Relaxed structures: Ti4C3Bi

The amount of Hf in Ti4C3Bi was varied, by putting it in place of one Ti atom (6-fold site) in cells of 64 and 16 atoms. In each cell the atoms and the lattice relaxed.

Ti4C3Bi (P63/mmc), relaxed in PBEsol:
{"group": "P6_3/mmc", "cell": {"a": 3.15, "c": 23.452}, "sites": [["Bi", "2c", "1/3", "2/3", 0.25], ["C", "2a", 0, 0, 0], ["C", "4f", "1/3", "2/3", 0.6056], ["Ti", "4e", 0, 0, 0.1485], ["Ti", "4f", "1/3", "2/3", 0.0497]]}

Ti4C3Bi (P63/mmc), relaxed in r2SCAN+SOC:
{"group": "P6_3/mmc", "cell": {"a": 3.176, "c": 23.626}, "sites": [["Bi", "2c", "1/3", "2/3", 0.25], ["C", "2a", 0, 0, 0], ["C", "4f", "1/3", "2/3", 0.6064], ["Ti", "4e", 0, 0, 0.1485], ["Ti", "4f", "1/3", "2/3", 0.0496]]}

Ti4C3Bi (P63/mmc), relaxed in HSE06:
{"group": "P6_3/mmc", "cell": {"a": 3.154, "c": 23.545}, "sites": [["Bi", "2c", "1/3", "2/3", 0.25], ["C", "2a", 0, 0, 0], ["C", "4f", "1/3", "2/3", 0.6061], ["Ti", "4e", 0, 0, 0.1484], ["Ti", "4f", "1/3", "2/3", 0.0495]]}

Hf substituting for Ti (6-fold site) in Ti4C3Bi (P63/mmc), 3.12% Hf, relaxed in r2SCAN:
{"group": "P3m1", "cell": {"a": 6.362, "c": 23.739}, "sites": [["Bi", "1a", 0, 0, 0.2506], ["Bi", "1c", "2/3", "1/3", 0.7494], ["Bi", "3d", 0.0001, 0.5, 0.2513], ["Bi", "3d", 0.1666, 0.3332, 0.7494], ["C", "1a", 0, 0, 0.6061], ["C", "1a", 0, 0, 0.8928], ["C", "1b", "1/3", "2/3", 0.5002], ["C", "1b", "1/3", "2/3", 0.9996], ["C", "1c", "2/3", "1/3", 0.1065], ["C", "1c", "2/3", "1/3", 0.3944], ["C", "3d", 0.0001, 0.5, 0.606], ["C", "3d", 0.0008, 0.5004, 0.8927], ["C", "3d", 0.1666, 0.3332, 0.3944], ["C", "3d", 0.1686, 0.3372, 0.108], ["C", "3d", 0.3333, 0.1666, 0.5002], ["C", "3d", 0.3403, 0.1701, 0.9983], ["Hf", "1a", 0, 0, 0.0501], ["Ti", "1a", 0, 0, 0.4509], ["Ti", "1b", "1/3", "2/3", 0.1497], ["Ti", "1b", "1/3", "2/3", 0.3526], ["Ti", "1b", "1/3", "2/3", 0.6478], ["Ti", "1b", "1/3", "2/3", 0.8505], ["Ti", "1c", "2/3", "1/3", 0.5495], ["Ti", "1c", "2/3", "1/3", 0.9493], ["Ti", "3d", 0.1667, 0.3334, 0.5495], ["Ti", "3d", 0.1681, 0.3361, 0.949], ["Ti", "3d", 0.3333, 0.1667, 0.8509], ["Ti", "3d", 0.3334, 0.1667, 0.6478], ["Ti", "3d", 0.3334, 0.1667, 0.3526], ["Ti", "3d", 0.3376, 0.1688, 0.1498], ["Ti", "3d", 0.5, 0.0001, 0.4509], ["Ti", "3d", 0.5003, 0.0007, 0.0493]]}

Hf substituting for Ti (6-fold site) in Ti4C3Bi (P63/mmc), 3.12% Hf, relaxed in PBEsol:
{"group": "P3m1", "cell": {"a": 6.313, "c": 23.521}, "sites": [["Bi", "1a", 0, 0, 0.2506], ["Bi", "1c", "2/3", "1/3", 0.7494], ["Bi", "3d", 0, 0.5, 0.2513], ["Bi", "3d", 0.1666, 0.3333, 0.7493], ["C", "1a", 0, 0, 0.6055], ["C", "1a", 0, 0, 0.8934], ["C", "1b", "1/3", "2/3", 0.5002], ["C", "1b", "1/3", "2/3", 0.9996], ["C", "1c", "2/3", "1/3", 0.1059], ["C", "1c", "2/3", "1/3", 0.395], ["C", "3d", 0, 0.5, 0.6055], ["C", "3d", 0.0007, 0.5003, 0.8931], ["C", "3d", 0.1666, 0.3333, 0.395], ["C", "3d", 0.1689, 0.3378, 0.1076], ["C", "3d", 0.3333, 0.1666, 0.5002], ["C", "3d", 0.3405, 0.1703, 0.9982], ["Hf", "1a", 0, 0, 0.0501], ["Ti", "1a", 0, 0, 0.4509], ["Ti", "1b", "1/3", "2/3", 0.15], ["Ti", "1b", "1/3", "2/3", 0.3525], ["Ti", "1b", "1/3", "2/3", 0.6479], ["Ti", "1b", "1/3", "2/3", 0.8504], ["Ti", "1c", "2/3", "1/3", 0.5496], ["Ti", "1c", "2/3", "1/3", 0.949], ["Ti", "3d", 0.1667, 0.3334, 0.5496], ["Ti", "3d", 0.168, 0.336, 0.949], ["Ti", "3d", 0.3331, 0.1666, 0.8507], ["Ti", "3d", 0.3333, 0.1666, 0.3525], ["Ti", "3d", 0.3333, 0.1667, 0.6479], ["Ti", "3d", 0.3374, 0.1687, 0.1499], ["Ti", "3d", 0.5, 0, 0.4508], ["Ti", "3d", 0.5003, 0.0005, 0.0494]]}

Hf substituting for Ti (6-fold site) in Ti4C3Bi (P63/mmc), 3.12% Hf, relaxed in r2SCAN+SOC:
{"group": "P3m1", "cell": {"a": 6.366, "c": 23.686}, "sites": [["Bi", "1a", 0, 0, 0.2506], ["Bi", "1c", "2/3", "1/3", 0.7494], ["Bi", "3d", 0.0001, 0.5, 0.2512], ["Bi", "3d", 0.1666, 0.3332, 0.7494], ["C", "1a", 0, 0, 0.6063], ["C", "1a", 0, 0, 0.8926], ["C", "1b", "1/3", "2/3", 0.5002], ["C", "1b", "1/3", "2/3", 0.9996], ["C", "1c", "2/3", "1/3", 0.1067], ["C", "1c", "2/3", "1/3", 0.3941], ["C", "3d", 0.0001, 0.5, 0.6063], ["C", "3d", 0.0008, 0.5004, 0.8924], ["C", "3d", 0.1666, 0.3332, 0.3941], ["C", "3d", 0.1685, 0.3371, 0.1082], ["C", "3d", 0.3333, 0.1666, 0.5002], ["C", "3d", 0.3401, 0.1701, 0.9984], ["Hf", "1a", 0, 0, 0.0502], ["Ti", "1a", 0, 0, 0.4508], ["Ti", "1b", "1/3", "2/3", 0.1499], ["Ti", "1b", "1/3", "2/3", 0.3524], ["Ti", "1b", "1/3", "2/3", 0.648], ["Ti", "1b", "1/3", "2/3", 0.8504], ["Ti", "1c", "2/3", "1/3", 0.5496], ["Ti", "1c", "2/3", "1/3", 0.9493], ["Ti", "3d", 0.1667, 0.3334, 0.5496], ["Ti", "3d", 0.1681, 0.3361, 0.949], ["Ti", "3d", 0.3333, 0.1667, 0.8507], ["Ti", "3d", 0.3334, 0.1667, 0.648], ["Ti", "3d", 0.3334, 0.1667, 0.3524], ["Ti", "3d", 0.3376, 0.1688, 0.1499], ["Ti", "3d", 0.5, 0.0001, 0.4508], ["Ti", "3d", 0.5003, 0.0007, 0.0493]]}

Hf substituting for Ti (6-fold site) in Ti4C3Bi (P63/mmc), 3.12% Hf, relaxed in HSE06:
{"group": "P3m1", "cell": {"a": 6.321, "c": 23.636}, "sites": [["Bi", "1a", 0, 0, 0.2504], ["Bi", "1c", "2/3", "1/3", 0.7493], ["Bi", "3d", 0.0001, 0.5, 0.2514], ["Bi", "3d", 0.1666, 0.3332, 0.7493], ["C", "1a", 0, 0, 0.606], ["C", "1a", 0, 0, 0.893], ["C", "1b", "1/3", "2/3", 0.5002], ["C", "1b", "1/3", "2/3", 0.9996], ["C", "1c", "2/3", "1/3", 0.1064], ["C", "1c", "2/3", "1/3", 0.3945], ["C", "3d", 0.0001, 0.5, 0.6059], ["C", "3d", 0.0009, 0.5005, 0.8927], ["C", "3d", 0.1666, 0.3332, 0.3945], ["C", "3d", 0.1691, 0.3381, 0.1081], ["C", "3d", 0.3333, 0.1666, 0.5002], ["C", "3d", 0.3412, 0.1706, 0.9982], ["Hf", "1a", 0, 0, 0.0502], ["Ti", "1a", 0, 0, 0.4509], ["Ti", "1b", "1/3", "2/3", 0.1499], ["Ti", "1b", "1/3", "2/3", 0.3525], ["Ti", "1b", "1/3", "2/3", 0.6478], ["Ti", "1b", "1/3", "2/3", 0.8504], ["Ti", "1c", "2/3", "1/3", 0.5495], ["Ti", "1c", "2/3", "1/3", 0.9492], ["Ti", "3d", 0.1667, 0.3334, 0.5495], ["Ti", "3d", 0.168, 0.336, 0.949], ["Ti", "3d", 0.3333, 0.1666, 0.8507], ["Ti", "3d", 0.3334, 0.1667, 0.3525], ["Ti", "3d", 0.3334, 0.1667, 0.6479], ["Ti", "3d", 0.3378, 0.1689, 0.1499], ["Ti", "3d", 0.5, 0, 0.4509], ["Ti", "3d", 0.5004, 0.0008, 0.0492]]}

Hf substituting for Ti (6-fold site) in Ti4C3Bi (P63/mmc), 12.5% Hf, relaxed in r2SCAN:
16
Lattice="3.2017 0 0 -1.6009 2.7728 0 0 0 23.8299" pbc="T T T"
Hf 0 1.849 1.193
C 1.601 0.924 2.653
Ti 0 0 3.668
Bi 0 1.849 6.046
Ti 0 0 8.442
C 1.601 0.924 9.426
Ti 0 1.849 10.765
C 0 0 11.93
Ti 1.601 0.924 13.096
C 0 1.849 14.436
Ti 0 0 15.418
Bi 1.601 0.924 17.819
Ti 0 0 20.211
C 0 1.849 21.203
Ti 1.601 0.924 22.538
C 0 0 23.71

Hf substituting for Ti (6-fold site) in Ti4C3Bi (P63/mmc), 12.5% Hf, relaxed in PBEsol:
16
Lattice="3.1767 0 0 -1.5884 2.7511 0 0 0 23.6229" pbc="T T T"
Hf 0 1.834 1.182
C 1.588 0.917 2.625
Ti 0 0 3.643
Bi 0 1.834 5.999
Ti 0 0 8.37
C 1.588 0.917 9.362
Ti 0 1.834 10.673
C 0 0 11.829
Ti 1.588 0.917 12.986
C 0 1.834 14.297
Ti 0 0 15.288
Bi 1.588 0.917 17.662
Ti 0 0 20.027
C 0 1.834 21.025
Ti 1.588 0.917 22.333
C 0 0 23.495

Hf substituting for Ti (6-fold site) in Ti4C3Bi (P63/mmc), 12.5% Hf, relaxed in r2SCAN+SOC:
16
Lattice="3.2036 0 0 -1.6018 2.7744 0 0 0 23.7786" pbc="T T T"
Hf 0 1.85 1.191
C 1.602 0.925 2.651
Ti 0 0 3.662
Bi 0 1.85 6.032
Ti 0 0 8.42
C 1.602 0.925 9.4
Ti 0 1.85 10.741
C 0 0 11.905
Ti 1.602 0.925 13.069
C 0 1.85 14.411
Ti 0 0 15.39
Bi 1.602 0.925 17.781
Ti 0 0 20.164
C 0 1.85 21.152
Ti 1.602 0.925 22.489
C 0 0 23.66

Hf substituting for Ti (6-fold site) in Ti4C3Bi (P63/mmc), 12.5% Hf, relaxed in HSE06:
16
Lattice="3.1847 0 0 -1.5924 2.758 0 0 0 23.7002" pbc="T T T"
Hf 0 1.839 1.187
C 1.592 0.919 2.654
Ti 0 0 3.659
Bi 0 1.839 6.021
Ti 0 0 8.396
C 1.592 0.919 9.379
Ti 0 1.839 10.71
C 0 0 11.867
Ti 1.592 0.919 13.025
C 0 1.839 14.356
Ti 0 0 15.337
Bi 1.592 0.919 17.717
Ti 0 0 20.089
C 0 1.839 21.078
Ti 1.592 0.919 22.409
C 0 0 23.564
